Relaxed structures: ScAg8

One point defect at a time was put into ScAg8: Ag vacancy (next to 11 Ag and 1 Sc); Sc-on-Ag antisite (next to 11 Ag and 1 Sc); Sc interstitial. The perfect cell has 27 atoms. Its lattice was held, and the atoms relaxed.

ScAg8 (I4/mmm), relaxed in PBEsol:
{"group": "I4/mmm", "cell": {"a": 8.639, "c": 4.121}, "sites": [["Ag", "8h", 0.1674, 0.1674, 0.5], ["Ag", "8i", 0, 0.3342, 0], ["Sc", "2a", 0, 0, 0]]}

A neutral Ag vacancy (next to 11 Ag and 1 Sc) in ScAg8 (I4/mmm), 27-atom cell, relaxed in r2SCAN:
{"group": "Imm2", "cell": {"a": 8.754, "b": 12.476, "c": 8.754}, "sites": [["Ag", "2a", 0, 0, 0.3322], ["Ag", "4c", 0.1669, 0.5, 0.4988], ["Ag", "4c", 0.1679, 0.5, 0.8335], ["Ag", "4c", 0.1731, 0.5, 0.1706], ["Ag", "4d", 0, 0.3315, 0.3352], ["Ag", "4d", 0, 0.3329, 0.6658], ["Ag", "8e", 0.1637, 0.1627, 0.5039], ["Ag", "8e", 0.1663, 0.1652, 0.166], ["Ag", "8e", 0.1682, 0.1694, 0.8319], ["Sc", "2a", 0, 0, 0.9841], ["Sc", "4d", 0, 0.3354, 0.0015]]}

A neutral Ag vacancy (next to 11 Ag and 1 Sc) in ScAg8 (I4/mmm), 27-atom cell, relaxed in PBEsol:
{"group": "Imm2", "cell": {"a": 8.639, "b": 12.363, "c": 8.639}, "sites": [["Ag", "2a", 0, 0, 0.3334], ["Ag", "4c", 0.1667, 0.5, 0.4991], ["Ag", "4c", 0.1677, 0.5, 0.8338], ["Ag", "4c", 0.173, 0.5, 0.1702], ["Ag", "4d", 0, 0.3318, 0.3351], ["Ag", "4d", 0, 0.333, 0.6658], ["Ag", "8e", 0.1637, 0.1631, 0.5035], ["Ag", "8e", 0.1662, 0.1652, 0.1659], ["Ag", "8e", 0.1681, 0.1694, 0.8321], ["Sc", "2a", 0, 0, 0.9838], ["Sc", "4d", 0, 0.3353, 0.0015]]}

A neutral Sc-on-Ag antisite (next to 11 Ag and 1 Sc) in ScAg8 (I4/mmm), 27-atom cell, relaxed in r2SCAN:
{"group": "Imm2", "cell": {"a": 8.754, "b": 12.476, "c": 8.754}, "sites": [["Ag", "2a", 0, 0, 0.3341], ["Ag", "4c", 0.1652, 0.5, 0.1661], ["Ag", "4c", 0.1665, 0.5, 0.4997], ["Ag", "4c", 0.167, 0.5, 0.833], ["Ag", "4d", 0, 0.3333, 0.6657], ["Ag", "4d", 0, 0.3345, 0.3333], ["Ag", "8e", 0.1655, 0.1625, 0.8329], ["Ag", "8e", 0.1673, 0.1697, 0.4982], ["Ag", "8e", 0.1693, 0.1682, 0.1705], ["Sc", "2a", 0, 0, 0.0111], ["Sc", "2a", 0, 0, 0.6566], ["Sc", "4d", 0, 0.331, 0.9982]]}

A neutral Sc-on-Ag antisite (next to 11 Ag and 1 Sc) in ScAg8 (I4/mmm), 27-atom cell, relaxed in PBEsol:
{"group": "Imm2", "cell": {"a": 8.639, "b": 12.363, "c": 8.639}, "sites": [["Ag", "2a", 0, 0, 0.3341], ["Ag", "4c", 0.1652, 0.5, 0.166], ["Ag", "4c", 0.1663, 0.5, 0.4998], ["Ag", "4c", 0.1669, 0.5, 0.833], ["Ag", "4d", 0, 0.3331, 0.6656], ["Ag", "4d", 0, 0.3344, 0.3333], ["Ag", "8e", 0.1655, 0.1628, 0.8331], ["Ag", "8e", 0.1671, 0.1693, 0.4983], ["Ag", "8e", 0.1692, 0.1682, 0.17], ["Sc", "2a", 0, 0, 0.0116], ["Sc", "2a", 0, 0, 0.6567], ["Sc", "4d", 0, 0.3312, 0.9981]]}

A neutral Sc interstitial in ScAg8 (I4/mmm), 27-atom cell, relaxed in r2SCAN:
{"group": "Fmm2", "cell": {"a": 12.38, "b": 12.476, "c": 12.38}, "sites": [["Ag", "4a", 0, 0, 0.5656], ["Ag", "4a", 0, 0, 0.7593], ["Ag", "8c", 0, 0.1583, 0.1542], ["Ag", "8c", 0, 0.1927, 0.8179], ["Ag", "8d", 0.1618, 0, 0.1512], ["Ag", "8d", 0.185, 0, 0.4864], ["Ag", "8d", 0.1926, 0, 0.8186], ["Ag", "16e", 0.166, 0.1638, 0.6559], ["Ag", "16e", 0.1669, 0.1677, 0.3208], ["Ag", "16e", 0.1702, 0.1669, 0.9883], ["Sc", "4a", 0, 0, 0.3231], ["Sc", "4a", 0, 0, 0.9822], ["Sc", "8c", 0, 0.1912, 0.4928]]}

A neutral Sc interstitial in ScAg8 (I4/mmm), 27-atom cell, relaxed in PBEsol:
{"group": "Fmm2", "cell": {"a": 12.217, "b": 12.363, "c": 12.217}, "sites": [["Ag", "4a", 0, 0, 0.5609], ["Ag", "4a", 0, 0, 0.7548], ["Ag", "8c", 0, 0.159, 0.1548], ["Ag", "8c", 0, 0.1912, 0.8194], ["Ag", "8d", 0.1604, 0, 0.1519], ["Ag", "8d", 0.1873, 0, 0.4874], ["Ag", "8d", 0.1918, 0, 0.8184], ["Ag", "16e", 0.1659, 0.1635, 0.6562], ["Ag", "16e", 0.1669, 0.1678, 0.3209], ["Ag", "16e", 0.1696, 0.1675, 0.9886], ["Sc", "4a", 0, 0, 0.3232], ["Sc", "4a", 0, 0, 0.9802], ["Sc", "8c", 0, 0.1915, 0.4933]]}
